Relaxed structures: CdHgSSe

Films of CdHgSSe with (11-20) faces were cut to different thicknesses. Each has the bulk's composition, and bare surfaces. The in-plane lattice was held at the bulk's, and all atoms relaxed.

CdHgSSe (P3m1), relaxed in PBEsol:
{"group": "P3m1", "cell": {"a": 4.227, "c": 13.818}, "sites": [["Cd", "1a", 0, 0, 0.5062], ["Cd", "1b", "1/3", "2/3", 0.7429], ["Hg", "1a", 0, 0, 0.0054], ["Hg", "1b", "1/3", "2/3", 0.2459], ["S", "1a", 0, 0, 0.1891], ["S", "1a", 0, 0, 0.6891], ["Se", "1b", "1/3", "2/3", 0.4386], ["Se", "1b", "1/3", "2/3", 0.9345]]}

The (11-20) surface of CdHgSSe (P3m1), 4.2 Å film, relaxed in PBEsol:
16
Lattice="13.8178 0 0 0 7.3218 0 0 0 15.1136" pbc="T T F"
Se 0.992 3.728 6.18
Se 7.881 3.768 6.211
S 11.366 5.933 6.402
S 4.446 6.101 6.446
Hg 10.241 3.845 7.246
Cd 3.345 4.022 7.17
Cd 6.75 5.827 7.266
Hg 13.681 5.826 7.272
Cd 6.75 2.166 7.848
Hg 13.681 2.165 7.841
Hg 10.241 0.184 7.867
Cd 3.345 0.361 7.944
S 11.366 2.272 8.712
S 4.446 2.44 8.667
Se 0.992 0.067 8.934
Se 7.881 0.107 8.903

The (11-20) surface of CdHgSSe (P3m1), 4.2 Å film, relaxed in r2SCAN:
16
Lattice="13.9267 0 0 0 7.3881 0 0 0 15.1136" pbc="T T F"
Se 0.995 3.754 6.171
Se 7.946 3.793 6.209
S 11.457 5.98 6.394
S 4.482 6.181 6.456
Hg 10.322 3.866 7.247
Cd 3.366 4.082 7.153
Cd 6.807 5.871 7.256
Hg 13.788 5.877 7.272
Hg 13.788 2.183 7.842
Hg 10.322 0.172 7.866
Cd 6.807 2.177 7.857
Cd 3.366 0.388 7.961
S 11.457 2.286 8.72
S 4.482 2.487 8.658
Se 0.995 0.06 8.942
Se 7.946 0.099 8.905

The (11-20) surface of CdHgSSe (P3m1), 6.3 Å film, relaxed in PBEsol:
24
Lattice="13.8178 0 0 0 7.3218 0 0 0 17.2272" pbc="T T F"
Se 0.948 3.385 6.262
Se 7.774 3.454 6.306
S 11.326 6.302 6.444
S 4.345 6.205 6.46
Cd 3.326 4.039 6.945
Hg 10.109 4.241 6.911
Hg 13.628 5.576 6.87
Cd 6.684 5.694 6.927
Cd 3.63 0.011 8.614
Hg 10.723 0.17 8.614
Cd 6.993 2.431 8.614
Hg 0.084 2.483 8.614
S 4.408 2.47 8.614
S 11.297 2.633 8.614
Se 0.952 7.249 8.614
Se 7.922 7.266 8.614
Cd 3.326 4.039 10.282
Hg 10.109 4.241 10.316
Cd 6.684 5.694 10.3
Hg 13.628 5.576 10.357
S 4.345 6.205 10.767
S 11.326 6.302 10.783
Se 7.774 3.454 10.922
Se 0.948 3.385 10.965

The (11-20) surface of CdHgSSe (P3m1), 6.3 Å film, relaxed in r2SCAN:
24
Lattice="13.9267 0 0 0 7.3881 0 0 0 17.2272" pbc="T T F"
Se 0.968 3.383 6.245
Se 7.826 3.484 6.296
S 11.43 6.389 6.441
S 4.371 6.259 6.452
Hg 13.717 5.564 6.824
Cd 3.357 4.07 6.917
Hg 10.142 4.355 6.859
Cd 6.726 5.751 6.902
Cd 3.635 0.029 8.614
Hg 10.896 0.273 8.614
Hg 0.101 2.442 8.614
Cd 7.066 2.4 8.614
S 4.45 2.5 8.614
S 11.396 2.735 8.614
Se 0.946 7.254 8.614
Se 8.003 7.292 8.614
Cd 3.357 4.07 10.31
Cd 6.726 5.751 10.325
Hg 10.142 4.355 10.369
Hg 13.717 5.564 10.404
S 4.371 6.259 10.776
S 11.43 6.389 10.786
Se 7.826 3.484 10.931
Se 0.968 3.383 10.982

The (11-20) surface of CdHgSSe (P3m1), 8.5 Å film, relaxed in PBEsol:
32
Lattice="13.8178 0 0 0 7.3218 0 0 0 19.3409" pbc="T T F"
Se 0.949 3.511 6.152
Se 7.752 3.53 6.231
S 4.329 6.16 6.482
S 11.32 6.177 6.474
Hg 10.1 4.121 7.021
Hg 13.662 5.642 7.042
Cd 3.28 4.029 7.084
Cd 6.66 5.699 7.053
Hg 13.814 2.441 8.336
Cd 3.596 0.036 8.536
Hg 10.57 0.062 8.53
Cd 6.931 2.455 8.464
S 11.269 2.513 8.622
S 4.382 2.46 8.676
Se 0.936 7.303 8.736
Se 7.854 7.314 8.685
Se 0.936 3.643 10.605
Se 7.854 3.653 10.656
S 4.382 6.121 10.665
S 11.269 6.173 10.719
Cd 3.596 3.697 10.805
Hg 10.57 3.723 10.811
Cd 6.931 6.116 10.877
Hg 13.814 6.102 11.005
Cd 3.28 0.368 12.257
Hg 10.1 0.46 12.32
Cd 6.66 2.038 12.288
Hg 13.662 1.981 12.299
S 4.329 2.5 12.859
S 11.32 2.516 12.866
Se 7.752 7.191 13.11
Se 0.949 7.172 13.189

The (11-20) surface of CdHgSSe (P3m1), 8.5 Å film, relaxed in r2SCAN:
32
Lattice="13.9267 0 0 0 7.3881 0 0 0 19.3409" pbc="T T F"
Se 0.949 3.552 6.114
Se 7.81 3.553 6.211
S 11.431 6.235 6.448
S 4.354 6.207 6.459
Hg 10.164 4.191 6.974
Cd 6.706 5.748 7.01
Hg 13.796 5.701 7.045
Cd 3.301 4.053 7.055
Hg 13.896 2.413 8.264
Cd 3.622 0.049 8.516
Hg 10.67 0.101 8.487
Cd 6.999 2.453 8.459
S 11.348 2.563 8.618
S 4.421 2.489 8.671
Se 7.917 7.357 8.667
Se 0.945 7.364 8.761
Se 0.945 3.67 10.579
Se 7.917 3.663 10.674
S 4.421 6.184 10.67
S 11.348 6.257 10.722
Cd 3.622 3.743 10.825
Hg 10.67 3.796 10.854
Cd 6.999 6.147 10.882
Hg 13.896 6.107 11.077
Cd 3.301 0.359 12.286
Hg 13.796 2.007 12.296
Cd 6.706 2.054 12.331
Hg 10.164 0.497 12.367
S 4.354 2.513 12.882
S 11.431 2.541 12.893
Se 7.81 7.247 13.13
Se 0.949 7.246 13.227

The (11-20) surface of CdHgSSe (P3m1), 10.6 Å film, relaxed in PBEsol:
40
Lattice="13.8178 0 0 0 7.3218 0 0 0 21.4545" pbc="T T F"
Se 0.94 3.43 6.199
Se 7.723 3.481 6.268
S 4.301 6.176 6.515
S 11.264 6.226 6.485
Hg 13.576 5.56 6.902
Hg 10.051 4.17 6.999
Cd 6.634 5.676 7.001
Cd 3.264 4.038 7.079
Hg 0.012 2.476 8.479
Cd 6.921 2.452 8.545
Se 0.929 7.294 8.536
Cd 3.588 0.013 8.619
Hg 10.584 0.082 8.616
S 11.262 2.537 8.604
Se 7.863 7.318 8.582
S 4.371 2.445 8.659
Se 0.928 3.603 10.727
Cd 3.592 3.687 10.727
Se 7.81 3.651 10.727
Hg 10.501 3.722 10.727
Hg 0.065 6.123 10.727
S 4.37 6.121 10.727
Cd 6.919 6.141 10.727
S 11.302 6.164 10.727
Cd 3.588 0.013 12.835
Hg 10.584 0.082 12.839
S 4.371 2.445 12.796
Cd 6.921 2.452 12.909
S 11.262 2.537 12.851
Se 0.929 7.294 12.918
Se 7.863 7.318 12.872
Hg 0.012 2.476 12.975
Cd 3.264 4.038 14.376
Hg 10.051 4.17 14.455
Cd 6.634 5.676 14.453
Hg 13.576 5.56 14.552
S 4.301 6.176 14.94
S 11.264 6.226 14.97
Se 7.723 3.481 15.187
Se 0.94 3.43 15.256
